Crystal record: TmCoB4 (Pbam)

The starting structure is Materials Project mp-1207976.

Method
VASP relaxed the atoms and the lattice in PBE, with PBE PAW potentials (B, Co, Tm_3), a 520 eV cutoff, Gaussian smearing of 0.1 eV and 5×3×8 k-points along the computed cell's own vectors. The spins are collinear and spin–orbit coupling is left out, so no moment has an orbital part. An atom's moment is the part within a sphere round it, so the atoms' moments needn't add up to the cell's.

Computing times, on virtual CPUs of a shared server
Method | k-points | Work | Runs | Total CPU time
PBE (VASP) | 5×3×8 | 1 cell of 24 atoms, relaxed | 4 | 99 min
A total includes any relaxation, mostly from another method's geometry, and further runs for band edges, spin states, other properties or references, whose cells and meshes can differ.

The 4f electrons of Tm are frozen in the core, as in Tm³⁺, so no computed moment includes theirs. By Hund's rules the free ion has 7 μB, from spin and orbit together, and a crystal's field can lower that. The PBE formation energy is against the pure elements, each relaxed by the same method, and has no fitted corrections. In a test on known compounds, such values lay typically 0.05 eV per atom from measured enthalpies, and over 0.18 in one case of ten. It doesn't show whether the crystal is stable against other compounds.

Results
Property | Method and value
Net spin moment of the 24-atom cell, without the 4f electrons of Tm | PBE gives 0.00 μB
Formation energy | PBE gives −0.624 eV/atom
Volume | PBE gives 9.25 Å³ per atom

In PBE the state given has no atom with a moment of 0.1 μB or more, and no gap or one of under 0.1 eV. Its spins started with sizes of 2.5 μB on Co. The crystal was first relaxed from a start with parallel spins, and two other patterns of signs were then tried at that geometry. Both ended with much the same moments as the first. An order that wasn't tried may lie lower. The relaxation kept the symmetry of the atoms and their starting spins. Any distortions of under 0.02 Å were then averaged out.

Structure
The crystal is orthorhombic, Pbam (No. 55), with a = 5.856 Å, b = 11.342 Å, c = 3.341 Å. These and the sites are of the conventional cell, and the computed one has 24 atoms.

Element | Site | Position | Spin moment in PBE, without the 4f electrons of Tm (μB)
B | 4g | 0.1117, 0.0465, 0 | 0.00
B | 4g | 0.1378, 0.4678, 0 | 0.00
B | 4g | 0.0225, 0.1915, 0 | 0.00
B | 4g | 0.2157, 0.3151, 0 | 0.00
Co | 4h | 0.3645, 0.4104, 1/2 | 0.00
Tm | 4h | 0.3715, 0.1499, 1/2 | 0.00